Relaxed structures from a DFT study of Ge on Cd's site in CdS (F-43m)

They can include metastable forms and reference structures, such as a clean host or a free molecule. Learned potentials proposed many of the starting structures, and made any amorphous part.

A periodic cell (Cd26GeS27, charge +2), relaxed in r2SCAN:
54
Lattice="-8.8163 0 8.8163 0 8.8163 8.8163 -8.8163 8.8163 0" pbc="T T T"
Cd -2.971 2.975 0.06
Cd -5.864 5.869 0.057
Cd -5.874 2.94 2.942
Cd -2.942 5.882 2.942
Cd -2.957 0.069 2.961
Cd -0.058 2.97 2.966
Cd -8.756 5.857 2.96
Cd -5.865 8.774 2.952
S -4.406 4.402 4.409
S -7.352 7.353 4.413
S -10.267 10.271 4.419
Cd -5.85 0.069 5.851
Cd -2.94 2.943 5.877
Cd -8.764 2.96 5.86
Cd -11.75 5.891 5.882
Cd -5.873 5.879 5.875
Cd -0.058 5.866 5.862
Cd -8.813 8.816 5.91
Cd -2.959 8.774 5.859
Cd -5.888 11.755 5.885
S -10.289 7.338 7.344
S -7.343 10.284 7.344
S -7.358 4.409 7.357
S -4.411 7.355 7.356
S -13.214 10.269 7.363
S -10.273 13.21 7.358
Cd -5.852 2.968 8.755
Cd -8.815 5.914 8.815
Cd -2.952 5.866 8.76
Ge -17.627 8.817 8.815
Cd -11.723 8.817 8.82
Cd -5.91 8.819 8.813
Cd -8.815 11.727 8.816
S -16.325 10.118 10.124
S -10.116 16.322 10.123
S -10.273 4.411 10.275
S -7.342 7.339 10.29
S -13.22 7.354 10.28
S -10.288 10.284 10.289
S -4.414 10.268 10.272
S -13.22 13.224 10.282
S -7.353 13.209 10.277
Cd -5.882 5.891 11.748
Cd -8.818 8.819 11.722
Cd -11.748 11.754 11.744
S -10.278 7.356 13.221
S -13.227 10.282 13.223
S -7.362 10.271 13.219
S -16.165 13.226 13.229
S -10.283 13.219 13.224
S -13.22 16.163 13.223
S -13.23 13.227 16.165
S -10.126 10.114 16.333
S -16.323 16.32 16.326

A periodic cell (Cd26GeS27), relaxed in r2SCAN:
54
Lattice="-8.8163 0 8.8163 0 8.8163 8.8163 -8.8163 8.8163 0" pbc="T T T"
Cd -5.889 2.991 2.914
Cd -2.987 0.04 2.983
S -4.412 4.434 4.403
S -7.357 7.37 4.386
S -10.288 10.31 4.41
Cd -5.826 0.034 5.821
Cd -8.777 2.938 5.889
Cd -2.925 2.989 5.877
Cd -11.732 5.876 5.869
Cd -5.877 5.929 5.861
Cd -8.815 8.845 5.868
S -7.34 4.441 7.338
S -10.279 7.359 7.333
S -4.398 7.364 7.348
S -13.208 10.304 7.329
S -7.337 10.298 7.336
S -10.268 13.261 7.343
Cd -11.73 2.942 8.833
Cd -5.875 2.96 8.778
Cd -8.817 5.909 8.812
Cd -2.964 5.874 8.825
Cd -11.748 8.836 8.801
Cd -5.877 8.837 8.812
Cd -8.806 11.777 8.8
Ge -8.793 17.508 8.842
S -16.193 10.309 10.235
S -10.286 4.438 10.285
S -13.229 7.366 10.264
S -7.336 7.354 10.281
S -10.27 10.293 10.269
S -4.417 10.307 10.287
S -13.231 13.197 10.284
S -7.351 13.267 10.261
S -10.401 16.131 10.381
Cd -8.83 2.963 11.743
Cd -5.867 5.88 11.735
Cd -14.707 8.85 11.724
Cd -8.807 8.833 11.744
Cd -11.743 11.757 11.749
Cd -11.767 5.918 11.753
Cd -8.842 14.696 11.768
S -10.27 7.359 13.22
S -13.204 10.264 13.22
S -7.331 10.302 13.202
S -16.142 13.203 13.199
S -10.271 13.19 13.242
S -13.216 16.133 13.221
Cd -8.784 5.877 14.651
Cd -11.716 8.837 14.714
Cd -14.67 11.758 14.677
S -16.068 16.145 16.054
S -10.207 10.263 16.225
S -13.186 13.196 16.154
Cd -14.659 14.697 17.586

A periodic cell (Cd26GeS27, charge +1, atomic moments summing to 0.7 μB), relaxed in r2SCAN:
54
Lattice="-8.8163 0 8.8163 0 8.8163 8.8163 -8.8163 8.8163 0" pbc="T T T"
Cd -2.935 2.956 0.044
Cd -5.879 2.981 2.927
Cd -0.038 2.969 2.941
Cd -5.872 8.805 2.932
Cd -2.97 0.048 2.969
Cd -8.8 5.872 2.953
S -4.407 4.437 4.399
S -7.359 7.368 4.402
S -10.285 10.3 4.41
Cd -5.836 0.042 5.833
Cd -8.756 2.954 5.866
Cd -2.936 2.983 5.869
Cd -11.732 5.883 5.877
Cd -5.876 5.915 5.865
Cd -8.818 8.847 5.883
Cd -2.923 8.791 5.875
S -7.346 4.435 7.345
S -10.28 7.358 7.333
S -13.208 10.295 7.332
S -7.341 10.297 7.339
S -10.271 13.242 7.344
S -4.408 7.365 7.353
Cd -5.861 2.965 8.76
Cd -14.657 5.871 8.816
Cd -8.813 5.923 8.809
Cd -2.962 5.869 8.791
Cd -11.73 8.841 8.798
Cd -5.891 8.842 8.813
Cd -8.809 11.765 8.803
Ge -8.801 17.586 8.819
S -16.239 10.23 10.194
S -10.275 4.435 10.276
S -13.215 7.369 10.262
S -7.333 7.353 10.281
S -10.273 10.296 10.272
S -4.415 10.294 10.285
S -13.222 13.207 10.283
S -7.349 13.245 10.265
S -10.26 16.218 10.252
Cd -11.757 5.913 11.747
Cd -5.874 5.886 11.735
Cd -8.803 8.837 11.724
Cd -11.743 11.748 11.746
S -10.261 7.363 13.209
S -13.21 10.269 13.223
S -7.334 10.29 13.204
S -16.146 13.211 13.208
S -10.274 13.205 13.229
S -13.214 16.143 13.219
Cd -8.82 5.869 14.654
Cd -14.682 11.753 14.688
S -13.199 13.208 16.155
S -16.182 16.217 16.179
S -10.182 10.211 16.253

A periodic cell (Cd63GeS64, charge +2), relaxed in r2SCAN:
128
Lattice="-11.755 0 11.755 0 11.755 11.755 -11.755 11.755 0" pbc="T T T"
Cd -2.967 2.97 0.07
Cd -8.802 8.804 0.068
Cd -5.894 2.951 2.95
Cd -2.96 0.075 2.961
Cd -0.07 2.968 2.965
Cd -8.806 5.864 2.95
Cd -2.951 5.897 2.951
Cd -11.688 8.799 2.959
Cd -5.865 8.809 2.951
Cd -8.802 11.697 2.955
S -4.405 4.404 4.407
S -7.349 7.347 4.408
S -10.294 10.296 4.422
S -13.21 13.213 4.425
Cd -8.807 2.951 5.863
Cd -2.949 2.952 5.894
Cd -5.878 5.877 5.879
Cd -14.692 8.823 5.886
Cd -8.805 8.808 5.892
Cd -2.951 8.809 5.865
Cd -11.752 11.755 5.928
Cd -8.82 14.696 5.887
S -10.294 7.344 7.345
S -4.407 7.347 7.35
S -7.345 10.294 7.345
S -16.165 13.216 7.345
S -13.216 16.166 7.346
S -7.349 4.404 7.351
S -13.229 10.28 7.355
S -10.279 13.23 7.354
Cd -8.793 0.076 8.793
Cd -11.691 2.961 8.798
Cd -5.862 2.951 8.807
Cd -14.693 5.891 8.818
Cd -8.806 5.895 8.806
Cd -2.949 5.866 8.807
Cd -17.626 8.822 8.82
Cd -11.75 8.823 8.822
Cd -5.892 8.809 8.806
Cd -0.069 8.803 8.799
Cd -2.96 11.697 8.798
Cd -14.689 11.762 8.822
Cd -8.822 11.752 8.822
Cd -11.76 14.691 8.822
Cd -5.89 14.697 8.819
Cd -8.821 17.63 8.82
S -10.298 4.422 10.297
S -7.344 7.344 10.294
S -13.231 7.354 10.281
S -16.157 10.28 10.282
S -10.286 10.286 10.287
S -4.421 10.298 10.296
S -19.086 13.213 10.301
S -13.224 13.223 10.287
S -7.354 13.231 10.28
S -16.165 16.166 10.296
S -10.28 16.157 10.281
S -13.213 19.088 10.298
Cd -8.793 2.965 11.686
Cd -2.956 8.802 11.689
Ge -11.754 0.004 11.755
Cd -11.756 5.931 11.755
Cd -14.69 8.823 11.761
Cd -8.822 8.823 11.75
Cd -17.583 11.755 11.759
Cd -11.756 11.757 11.756
Cd -5.928 11.756 11.753
Cd -14.69 14.691 11.751
Cd -8.822 14.692 11.761
Cd -17.632 17.637 11.764
Cd -11.755 17.585 11.756
S -22.204 13.064 13.066
S -13.06 22.205 13.062
S -13.215 4.423 13.214
S -16.167 7.345 13.218
S -10.281 7.354 13.231
S -19.09 10.297 13.217
S -13.225 10.286 13.225
S -7.354 10.28 13.23
S -16.157 13.23 13.232
S -10.287 13.223 13.225
S -4.423 13.213 13.212
S -19.13 16.136 13.223
S -13.23 16.156 13.231
S -7.345 16.165 13.217
S -16.133 19.133 13.222
S -10.297 19.087 13.215
Cd -8.818 5.891 14.692
Cd -11.762 8.823 14.69
Cd -5.885 8.823 14.691
Cd -14.69 11.752 14.69
Cd -8.822 11.762 14.69
Cd -17.625 14.695 14.692
Cd -11.751 14.691 14.69
Cd -14.692 17.627 14.691
S -19.133 13.223 16.135
S -22.042 16.138 16.137
S -13.221 19.13 16.136
S -16.133 22.044 16.134
S -13.218 7.345 16.168
S -16.167 10.294 16.167
S -10.281 10.28 16.157
S -13.232 13.23 16.158
S -7.345 13.216 16.167
S -16.165 16.165 16.164
S -10.295 16.165 16.167
S -19.101 19.104 16.164
Cd -8.82 8.823 17.625
Cd -17.635 11.768 17.632
Cd -11.758 11.756 17.583
Cd -14.693 14.695 17.624
Cd -23.503 17.638 17.635
Cd -17.634 17.637 17.633
Cd -11.765 17.635 17.634
Cd -17.632 23.504 17.632
S -13.217 10.299 19.09
S -16.138 13.224 19.131
S -10.301 13.213 19.089
S -13.224 16.134 19.133
S -19.104 16.167 19.102
S -22.045 19.134 19.133
S -16.165 19.104 19.102
S -19.131 22.044 19.132
S -16.139 16.139 22.042
S -19.134 19.134 22.046
S -13.067 13.062 22.206
S -22.204 22.202 22.204
Cd -17.637 17.639 23.503

A periodic cell (Cd63GeS64), relaxed in r2SCAN:
128
Lattice="-11.755 0 11.755 0 11.755 11.755 -11.755 11.755 0" pbc="T T T"
Cd -2.926 2.925 0.02
Cd -5.861 5.862 0.001
Cd -0.018 2.944 2.941
Cd -5.893 2.959 2.941
Cd -8.83 5.9 2.928
Cd -2.95 5.893 2.944
Cd -3 0.015 2.995
S -4.418 4.418 4.412
S -7.356 7.357 4.404
S -10.301 10.291 4.397
S -13.238 13.233 4.418
Cd -5.883 0.015 5.88
Cd -8.818 2.958 5.867
Cd -2.947 2.959 5.887
Cd -11.756 5.86 5.896
Cd -5.886 5.897 5.878
Cd -0.006 5.867 5.863
Cd -8.826 8.833 5.869
Cd -11.764 11.758 5.877
Cd -8.819 14.686 5.873
S -7.35 4.416 7.346
S -10.289 7.355 7.341
S -4.411 7.356 7.349
S -13.232 10.283 7.345
S -7.353 10.289 7.344
S -16.165 13.231 7.348
S -10.292 13.222 7.347
S -13.227 16.172 7.355
Cd -8.766 0.013 8.763
Cd -11.736 2.924 8.832
Cd -5.872 2.958 8.812
Cd -14.686 5.862 8.824
Cd -8.817 5.895 8.81
Cd -2.938 5.896 8.82
Cd -11.76 8.821 8.815
Cd -5.88 8.83 8.815
Cd -2.914 11.749 8.843
Cd -14.698 11.76 8.815
Cd -8.821 11.758 8.816
Cd -11.758 14.698 8.816
Cd -5.869 14.683 8.822
Cd -8.81 17.62 8.809
S -10.285 4.42 10.285
S -13.228 7.348 10.285
S -7.346 7.353 10.284
S -16.168 10.283 10.281
S -10.289 10.284 10.286
S -4.41 10.287 10.294
S -19.095 13.231 10.275
S -13.227 13.224 10.285
S -7.352 13.22 10.29
S -16.157 16.171 10.285
S -10.29 16.166 10.286
S -13.224 19.12 10.288
Cd -8.817 2.943 11.738
Cd -5.895 5.866 11.75
Cd -17.634 11.758 11.749
Cd -11.759 5.889 11.757
Cd -14.698 8.821 11.754
Cd -8.819 8.82 11.756
Cd -2.976 8.793 11.769
Cd -11.758 11.759 11.754
Cd -5.884 11.757 11.761
Cd -14.696 14.699 11.754
Cd -8.821 14.698 11.755
Cd -11.758 17.644 11.753
Ge -11.742 23.402 11.778
S -13.23 4.42 13.229
S -10.286 7.347 13.228
S -16.172 7.354 13.225
S -19.114 10.29 13.212
S -13.226 10.284 13.224
S -7.348 10.281 13.23
S -22.068 13.232 13.2
S -16.165 13.221 13.22
S -10.288 13.223 13.225
S -4.424 13.231 13.236
S -19.109 16.148 13.224
S -13.225 16.166 13.222
S -7.36 16.174 13.223
S -16.19 19.067 13.232
S -10.295 19.127 13.216
S -13.338 21.994 13.317
Cd -8.821 5.868 14.688
Cd -17.644 8.831 14.689
Cd -11.757 8.82 14.694
Cd -20.59 11.762 14.677
Cd -14.696 11.758 14.691
Cd -8.818 11.759 14.694
Cd -17.638 14.687 14.692
Cd -11.758 14.698 14.691
Cd -14.702 17.622 14.701
Cd -17.639 20.563 14.698
Cd -11.785 20.555 14.717
S -13.229 7.352 16.168
S -16.167 10.288 16.161
S -10.282 10.28 16.165
S -19.11 13.209 16.156
S -13.222 13.22 16.16
S -7.352 13.231 16.163
S -22.042 16.149 16.158
S -16.164 16.139 16.17
S -10.289 16.172 16.153
S -19.104 19.08 16.16
S -13.231 19.068 16.189
S -16.197 22.021 16.197
Cd -14.698 8.829 17.635
Cd -17.63 11.761 17.637
Cd -11.752 11.756 17.628
Cd -14.689 14.684 17.642
Cd -17.631 17.621 17.633
Cd -20.567 20.562 17.625
Cd -14.7 20.562 17.638
S -13.217 10.287 19.104
S -16.145 13.205 19.121
S -10.278 13.229 19.09
S -19.095 16.139 19.101
S -13.218 16.135 19.122
S -22.034 19.071 19.08
S -16.156 19.076 19.108
S -19.076 22.019 19.076
Cd -23.495 20.551 20.539
Cd -17.625 20.561 20.565
S -21.958 22.002 21.942
S -16.145 16.136 22.049
S -19.08 19.071 22.035
S -13.175 13.19 22.094
Cd -20.549 20.557 23.482

A periodic cell (Cd63GeS64, charge +1, atomic moments summing to 0.7 μB), relaxed in r2SCAN:
128
Lattice="-11.755 0 11.755 0 11.755 11.755 -11.755 11.755 0" pbc="T T T"
Cd -2.942 2.939 0.041
Cd -8.801 8.801 0.015
Cd -0.038 2.947 2.947
Cd -5.891 2.952 2.946
Cd -8.816 5.879 2.939
Cd -2.948 5.891 2.944
Cd -8.818 11.724 2.937
Cd -2.968 0.029 2.966
Cd -11.74 8.803 2.951
S -4.411 4.413 4.407
S -7.352 7.353 4.404
S -10.3 10.291 4.41
S -13.227 13.221 4.417
Cd -8.81 2.951 5.866
Cd -2.95 2.953 5.887
Cd -5.881 5.889 5.876
Cd -14.694 8.811 5.887
Cd -8.817 8.818 5.881
Cd -11.762 11.758 5.901
Cd -8.819 14.687 5.88
S -7.349 4.412 7.345
S -10.292 7.347 7.344
S -4.408 7.352 7.347
S -13.231 10.281 7.349
S -7.35 10.29 7.346
S -16.167 13.221 7.344
S -13.223 16.166 7.347
S -10.288 13.225 7.351
Cd -8.79 0.026 8.788
Cd -11.714 2.938 8.813
Cd -5.869 2.952 8.806
Cd -14.687 5.872 8.822
Cd -8.813 5.891 8.809
Cd -2.944 5.879 8.811
Cd -17.621 8.81 8.815
Cd -11.755 8.822 8.817
Cd -5.887 8.817 8.812
Cd -0.018 8.799 8.797
Cd -2.934 11.717 8.82
Cd -14.694 11.761 8.816
Cd -8.823 11.754 8.819
Cd -11.761 14.694 8.818
Cd -5.877 14.684 8.82
Cd -8.814 17.618 8.813
S -10.292 4.416 10.291
S -13.228 7.35 10.282
S -7.347 7.346 10.29
S -16.16 10.281 10.279
S -10.288 10.284 10.286
S -4.415 10.289 10.297
S -19.094 13.219 10.283
S -13.225 13.222 10.284
S -7.354 13.224 10.285
S -16.163 16.166 10.287
S -10.285 16.158 10.283
S -13.219 19.102 10.29
Cd -8.809 2.945 11.716
Cd -2.958 8.799 11.735
Cd -17.608 11.758 11.749
Cd -14.691 14.694 11.748
Cd -11.757 5.907 11.755
Cd -5.884 5.873 11.756
Cd -14.693 8.822 11.755
Cd -8.82 8.821 11.752
Cd -11.757 11.757 11.753
Cd -5.905 11.756 11.758
Cd -8.822 14.694 11.757
Cd -11.756 17.614 11.752
Ge -11.751 23.479 11.759
S -22.128 13.148 13.138
S -13.22 4.417 13.22
S -16.166 7.347 13.218
S -10.282 7.349 13.227
S -19.1 10.291 13.211
S -13.224 10.284 13.222
S -7.352 10.279 13.229
S -16.158 13.224 13.222
S -10.287 13.221 13.223
S -4.42 13.218 13.225
S -19.119 16.139 13.221
S -13.226 16.158 13.223
S -7.35 16.166 13.22
S -16.158 19.101 13.228
S -10.294 19.103 13.215
S -13.182 22.103 13.175
Cd -8.821 5.876 14.688
Cd -17.629 8.818 14.694
Cd -11.758 8.821 14.69
Cd -5.888 8.811 14.693
Cd -14.691 11.754 14.687
Cd -8.819 11.76 14.69
Cd -17.63 14.687 14.69
Cd -11.752 14.693 14.688
Cd -14.696 17.618 14.695
S -19.119 13.212 16.145
S -22.043 16.14 16.147
S -13.22 7.346 16.163
S -16.164 10.29 16.161
S -10.28 10.279 16.158
S -13.224 13.223 16.156
S -7.346 13.22 16.164
S -16.163 16.148 16.166
S -10.29 16.165 16.16
S -19.102 19.087 16.162
S -13.228 19.101 16.156
S -16.159 22.027 16.159
Cd -11.753 5.873 17.626
Cd -14.698 8.816 17.624
Cd -8.816 8.811 17.62
Cd -17.632 11.758 17.633
Cd -11.752 11.756 17.604
Cd -5.879 11.753 17.631
Cd -14.689 14.684 17.631
Cd -17.631 17.624 17.632
Cd -11.759 17.626 17.638
S -13.212 10.288 19.095
S -16.141 13.209 19.123
S -10.285 13.216 19.091
S -19.097 16.148 19.101
S -13.218 16.134 19.122
S -22.035 19.101 19.107
S -16.16 19.085 19.104
S -19.106 22.027 19.106
S -16.142 16.135 22.047
S -19.107 19.101 22.036
S -13.131 13.135 22.135
S -22.09 22.101 22.085
Cd -17.626 17.626 23.506

A periodic cell (Cd26GeS27, charge +2), relaxed in HSE06:
54
Lattice="-8.8163 0 8.8163 0 8.8163 8.8163 -8.8163 8.8163 0" pbc="T T T"
Cd -2.975 2.979 0.078
Cd -5.857 5.861 0.074
Cd -5.873 2.948 2.945
Cd -2.947 5.877 2.948
Cd -2.966 0.087 2.968
Cd -0.078 2.977 2.972
Cd -8.739 5.851 2.967
Cd -5.858 8.755 2.96
S -4.406 4.398 4.41
S -7.35 7.351 4.426
S -10.272 10.274 4.429
Cd -5.842 0.087 5.842
Cd -8.743 2.972 5.847
Cd -2.941 2.949 5.874
Cd -11.747 5.894 5.884
Cd -5.869 5.874 5.87
Cd -0.076 5.859 5.854
Cd -8.814 8.817 5.911
Cd -2.965 8.755 5.853
Cd -5.89 11.754 5.887
S -10.285 7.34 7.346
S -7.343 10.281 7.346
S -7.355 4.42 7.354
S -4.423 7.352 7.352
S -13.203 10.273 7.359
S -10.274 13.203 7.357
Cd -5.842 2.978 8.737
Cd -2.961 5.858 8.74
Cd -8.816 5.915 8.816
Cd -11.721 8.817 8.818
Cd -5.91 8.818 8.815
Cd -8.816 11.725 8.816
Ge -8.82 17.623 8.821
S -16.321 10.123 10.123
S -10.127 16.308 10.134
S -10.278 4.422 10.279
S -7.345 7.342 10.287
S -13.208 7.352 10.282
S -10.286 10.282 10.289
S -4.426 10.274 10.277
S -13.219 13.225 10.28
S -7.354 13.201 10.278
Cd -5.884 5.895 11.745
Cd -8.818 8.818 11.722
Cd -11.745 11.752 11.743
S -10.28 7.354 13.211
S -13.226 10.277 13.224
S -7.357 10.273 13.208
S -16.169 13.226 13.227
S -10.28 13.221 13.223
S -13.22 16.168 13.222
S -13.228 13.225 16.17
S -10.122 10.122 16.324
S -16.319 16.318 16.322

A periodic cell (Cd26GeS27), relaxed in HSE06:
54
Lattice="-8.8163 0 8.8163 0 8.8163 8.8163 -8.8163 8.8163 0" pbc="T T T"
Cd -5.889 2.991 2.914
Cd -2.987 0.04 2.983
S -4.412 4.434 4.403
S -7.357 7.37 4.386
S -10.288 10.31 4.41
Cd -5.826 0.034 5.821
Cd -8.777 2.938 5.889
Cd -2.925 2.989 5.877
Cd -11.732 5.876 5.869
Cd -5.877 5.929 5.861
Cd -8.815 8.845 5.868
S -7.34 4.441 7.338
S -10.279 7.359 7.333
S -4.398 7.364 7.348
S -13.208 10.304 7.329
S -7.337 10.298 7.336
S -10.268 13.261 7.343
Cd -11.73 2.942 8.833
Cd -5.875 2.96 8.778
Cd -8.817 5.909 8.812
Cd -2.964 5.874 8.825
Cd -11.748 8.836 8.801
Cd -5.877 8.837 8.812
Cd -8.806 11.777 8.8
Ge -8.793 17.508 8.842
S -16.193 10.309 10.235
S -10.286 4.438 10.285
S -13.229 7.366 10.264
S -7.336 7.354 10.281
S -10.27 10.293 10.269
S -4.417 10.307 10.287
S -13.231 13.197 10.284
S -7.351 13.267 10.261
S -10.401 16.131 10.381
Cd -8.83 2.963 11.743
Cd -5.867 5.88 11.735
Cd -14.707 8.85 11.724
Cd -8.807 8.833 11.744
Cd -11.743 11.757 11.749
Cd -11.767 5.918 11.753
Cd -8.842 14.696 11.768
S -10.27 7.359 13.22
S -13.204 10.264 13.22
S -7.331 10.302 13.202
S -16.142 13.203 13.199
S -10.271 13.19 13.242
S -13.216 16.133 13.221
Cd -8.784 5.877 14.651
Cd -11.716 8.837 14.714
Cd -14.67 11.758 14.677
S -16.068 16.145 16.054
S -10.207 10.263 16.225
S -13.186 13.196 16.154
Cd -14.659 14.697 17.586

A periodic cell (Cd26GeS27, charge +1, net moment 1 μB), relaxed in HSE06:
54
Lattice="-8.8163 0 8.8163 0 8.8163 8.8163 -8.8163 8.8163 0" pbc="T T T"
Cd -2.941 2.949 0.043
Cd -5.863 5.871 0.01
Cd -5.883 2.961 2.928
Cd -5.876 8.808 2.938
Cd -2.966 0.033 2.965
Cd -0.034 2.959 2.95
Cd -8.808 5.87 2.952
S -4.408 4.41 4.406
S -7.356 7.354 4.401
S -10.28 10.279 4.412
Cd -5.85 0.037 5.848
Cd -8.77 2.949 5.872
Cd -2.935 2.955 5.876
Cd -11.746 5.88 5.886
Cd -5.876 5.897 5.867
Cd -0.017 5.868 5.857
Cd -8.817 8.823 5.89
Cd -2.933 8.795 5.881
Cd -5.877 11.751 5.884
S -10.286 7.343 7.344
S -13.216 10.28 7.348
S -7.346 10.284 7.345
S -7.346 4.417 7.351
S -4.406 7.351 7.355
S -10.277 13.228 7.353
Cd -5.862 2.96 8.778
Cd -8.816 5.904 8.813
Cd -2.958 5.865 8.8
Cd -11.74 8.824 8.812
Cd -5.895 8.823 8.815
Cd -8.818 11.748 8.813
Ge -8.806 17.596 8.826
S -16.247 10.22 10.197
S -10.253 16.219 10.245
S -10.279 4.417 10.283
S -7.342 7.341 10.289
S -13.229 7.356 10.274
S -10.286 10.285 10.284
S -4.415 10.277 10.283
S -13.227 13.208 10.293
S -7.358 13.232 10.273
Cd -5.883 5.885 11.749
Cd -8.816 8.824 11.734
Cd -11.764 5.896 11.754
Cd -11.748 11.749 11.755
S -10.276 7.352 13.222
S -13.217 10.269 13.232
S -7.347 10.279 13.213
S -16.156 13.209 13.222
S -10.281 13.203 13.238
S -13.222 16.143 13.229
S -13.211 13.205 16.168
S -16.203 16.224 16.197
S -10.177 10.194 16.27

A periodic cell (Cd26GeS27, charge +2), relaxed in DD-RSH-CAM:
54
Lattice="-8.8163 0 8.8163 0 8.8163 8.8163 -8.8163 8.8163 0" pbc="T T T"
Cd -2.971 2.974 0.075
Cd -5.861 5.864 0.071
Cd -5.874 2.947 2.944
Cd -2.946 5.877 2.948
Cd -2.962 0.083 2.964
Cd -0.074 2.973 2.968
Cd -8.742 5.855 2.963
Cd -5.861 8.757 2.957
S -4.406 4.398 4.41
S -7.351 7.351 4.424
S -10.272 10.274 4.426
Cd -5.846 0.082 5.846
Cd -2.94 2.948 5.875
Cd -8.746 2.968 5.851
Cd -11.748 5.893 5.884
Cd -5.869 5.874 5.87
Cd -0.073 5.863 5.858
Cd -8.814 8.817 5.91
Cd -2.961 8.757 5.857
Cd -5.89 11.754 5.887
S -10.286 7.34 7.346
S -7.343 10.282 7.346
S -7.355 4.419 7.355
S -4.421 7.353 7.352
S -13.206 10.273 7.359
S -10.274 13.206 7.358
Cd -5.846 2.974 8.741
Cd -2.958 5.862 8.743
Cd -8.816 5.913 8.816
Cd -11.722 8.817 8.818
Cd -5.909 8.818 8.815
Cd -8.816 11.725 8.816
Ge -8.82 17.623 8.821
S -16.329 10.116 10.115
S -10.119 16.315 10.127
S -10.278 4.421 10.278
S -7.345 7.342 10.287
S -13.21 7.353 10.282
S -10.286 10.283 10.289
S -4.424 10.274 10.277
S -13.219 13.226 10.278
S -7.354 13.203 10.277
Cd -5.884 5.894 11.746
Cd -8.818 8.818 11.723
Cd -11.746 11.752 11.743
S -10.28 7.355 13.212
S -13.226 10.276 13.224
S -7.358 10.273 13.21
S -16.17 13.227 13.227
S -10.278 13.222 13.223
S -13.22 16.169 13.222
S -13.228 13.226 16.172
S -10.115 10.116 16.331
S -16.327 16.327 16.329

A periodic cell (Cd26GeS27), relaxed in DD-RSH-CAM:
54
Lattice="-8.8163 0 8.8163 0 8.8163 8.8163 -8.8163 8.8163 0" pbc="T T T"
Cd -5.889 2.991 2.914
Cd -2.987 0.04 2.983
S -4.412 4.434 4.403
S -7.357 7.37 4.386
S -10.288 10.31 4.41
Cd -5.826 0.034 5.821
Cd -8.777 2.938 5.889
Cd -2.925 2.989 5.877
Cd -11.732 5.876 5.869
Cd -5.877 5.929 5.861
Cd -8.815 8.845 5.868
S -7.34 4.441 7.338
S -10.279 7.359 7.333
S -4.398 7.364 7.348
S -13.208 10.304 7.329
S -7.337 10.298 7.336
S -10.268 13.261 7.343
Cd -11.73 2.942 8.833
Cd -5.875 2.96 8.778
Cd -8.817 5.909 8.812
Cd -2.964 5.874 8.825
Cd -11.748 8.836 8.801
Cd -5.877 8.837 8.812
Cd -8.806 11.777 8.8
Ge -8.793 17.508 8.842
S -16.193 10.309 10.235
S -10.286 4.438 10.285
S -13.229 7.366 10.264
S -7.336 7.354 10.281
S -10.27 10.293 10.269
S -4.417 10.307 10.287
S -13.231 13.197 10.284
S -7.351 13.267 10.261
S -10.401 16.131 10.381
Cd -8.83 2.963 11.743
Cd -5.867 5.88 11.735
Cd -14.707 8.85 11.724
Cd -8.807 8.833 11.744
Cd -11.743 11.757 11.749
Cd -11.767 5.918 11.753
Cd -8.842 14.696 11.768
S -10.27 7.359 13.22
S -13.204 10.264 13.22
S -7.331 10.302 13.202
S -16.142 13.203 13.199
S -10.271 13.19 13.242
S -13.216 16.133 13.221
Cd -8.784 5.877 14.651
Cd -11.716 8.837 14.714
Cd -14.67 11.758 14.677
S -16.068 16.145 16.054
S -10.207 10.263 16.225
S -13.186 13.196 16.154
Cd -14.659 14.697 17.586

A periodic cell (Cd26GeS27, charge +1, net moment 1 μB), relaxed in DD-RSH-CAM:
54
Lattice="-8.8163 0 8.8163 0 8.8163 8.8163 -8.8163 8.8163 0" pbc="T T T"
Cd -2.94 2.947 0.045
Cd -5.864 5.873 0.012
Cd -5.88 2.961 2.933
Cd -0.038 2.957 2.949
Cd -5.879 8.801 2.936
Cd -2.967 0.036 2.965
Cd -8.803 5.872 2.951
S -4.408 4.411 4.405
S -7.355 7.353 4.405
S -10.285 10.284 4.414
Cd -5.85 0.038 5.848
Cd -8.768 2.948 5.873
Cd -2.938 2.958 5.874
Cd -11.746 5.879 5.886
Cd -5.873 5.892 5.866
Cd -0.018 5.87 5.859
Cd -8.819 8.824 5.888
Cd -2.931 8.789 5.884
Cd -5.877 11.75 5.883
S -7.345 4.419 7.349
S -10.284 7.345 7.345
S -13.215 10.285 7.344
S -7.347 10.282 7.348
S -4.41 7.349 7.354
S -10.28 13.228 7.351
Cd -5.864 2.957 8.775
Cd -8.815 5.9 8.815
Cd -2.957 5.868 8.797
Cd -11.742 8.824 8.811
Cd -5.891 8.823 8.817
Cd -8.818 11.751 8.812
Ge -8.806 17.591 8.825
S -16.259 10.211 10.185
S -10.247 16.23 10.239
S -10.281 4.419 10.285
S -7.343 7.343 10.287
S -13.225 7.353 10.276
S -10.284 10.283 10.283
S -4.417 10.282 10.286
S -13.226 13.209 10.288
S -7.355 13.23 10.276
Cd -5.883 5.883 11.749
Cd -8.814 8.823 11.738
Cd -11.763 5.892 11.757
Cd -11.749 11.748 11.755
S -10.277 7.351 13.221
S -13.218 10.264 13.231
S -7.345 10.282 13.213
S -16.161 13.21 13.222
S -10.277 13.206 13.236
S -13.221 16.146 13.227
S -13.212 13.206 16.172
S -16.209 16.234 16.203
S -10.168 10.187 16.278
